Tetragonal Cs2HfBr5I from first principles

Cs2HfBr5I was derived from Tl2HfBr5I (I4mm) by replacing Tl by Cs.

Method
We optimised the atoms and lattice with plane-wave r2SCAN+rVV10 in VASP, keeping the symmetry. We then ran the hybrid HSE06 (VASP) and TASK (GPAW) on the result. For comparison we relaxed it with rev-vdW-DF2 (VASP).

Computing times, on virtual CPUs of a shared Intel Xeon server
Method | k-points | One run
r2SCAN+rVV10 (VASP) | 5×5×5 | not given
rev-vdW-DF2 (VASP) | 5×5×5 | not given
SCAN (GPAW) | 5×5×5 | 7.4 min on 6 CPUs
TASK (GPAW) | 5×5×5 | 5.2 min on 2 CPUs
M11 (VASP) | 3×3×3 | not given
HSE06 (VASP) | 3×3×3 | not given
One run is the wall time to compute the 9-atom cell from scratch, at fixed geometry with those k-points, plus any analysis of its bands, orbitals and charges, which differs between methods.

Spin-orbit coupling is left out of the properties listed below, though the crystal holds I. The formation energy's elemental references include the Br2 molecule and the I2 molecule. Optical values are for the mean permittivity over polarisations, from direct transitions, broadened by 0.1 eV or more, and lack excitons, local fields and phonons. They have a k-mesh of their own (8×8×8), which can leave them a few per cent off. For HSE06 they come from the transitions of r2SCAN+rVV10, all moved by the difference between the direct gaps, which can jump by a few tenths of an eV where that gap changes its k-point or its bands. The onset of absorption is not the band gap. In tests on known crystals, it was typically 23% too low in PBEsol and 8% too low in r2SCAN, but 9% too high with the hybrid HSE06. In tests on transparent crystals, the index at 589 nm was typically 11% too high in PBEsol and 6% too high in r2SCAN, and 3 or 4% off with the hybrid HSE06. TASK is a meta-GGA for band gaps, whose exchange depends strongly on the kinetic energy density, with LDA correlation.

Structure
data_Cs2HfBr5I
_symmetry_space_group_name_H-M 'I4mm'
_symmetry_Int_Tables_number 107
_cell_length_a 7.747
_cell_length_b 7.747
_cell_length_c 10.913
_cell_angle_alpha 90
_cell_angle_beta 90
_cell_angle_gamma 90
loop_
_atom_site_label
_atom_site_fract_x
_atom_site_fract_y
_atom_site_fract_z
Br1 0 0 0.9523
Br2 0.2377 0.2377 0.1948
I1 0 0 0.4526
Hf1 0 0 0.1907
Cs1 0 0.5 0.4437

Hf has 5 Br at 2.60 to 2.61 and 1 I at 2.86 Å.

Properties
Property | r2SCAN+rVV10 | HSE06 | rev-vdW-DF2 | TASK
Band gap (eV) | 3.02 | 3.71 | 2.58 | 3.73
Formation energy (eV/atom) | −2.062 | n/a | −1.897 | n/a
Volume per atom (Å³) | 36.38 | n/a | 36.43 | n/a
Onset of strong absorption (10 per μm), in eV | 3.43 | 4.07 | 2.97 | n/a
Reflectance at 589 nm (%) | 12.1 | 10.7 | 14.6 | n/a
Refractive index at 589 nm | 2.07 | 1.97 | 2.24 | n/a

In r2SCAN+rVV10 the gap is nearly direct; the valence edge is mainly I p and Br p; the conduction edge is mainly Hf d. M11 typically makes a semiconductor's gap 4.2 eV too wide. The hybrid M11 in the program VASP disagrees on the band gap, giving 8.72 eV.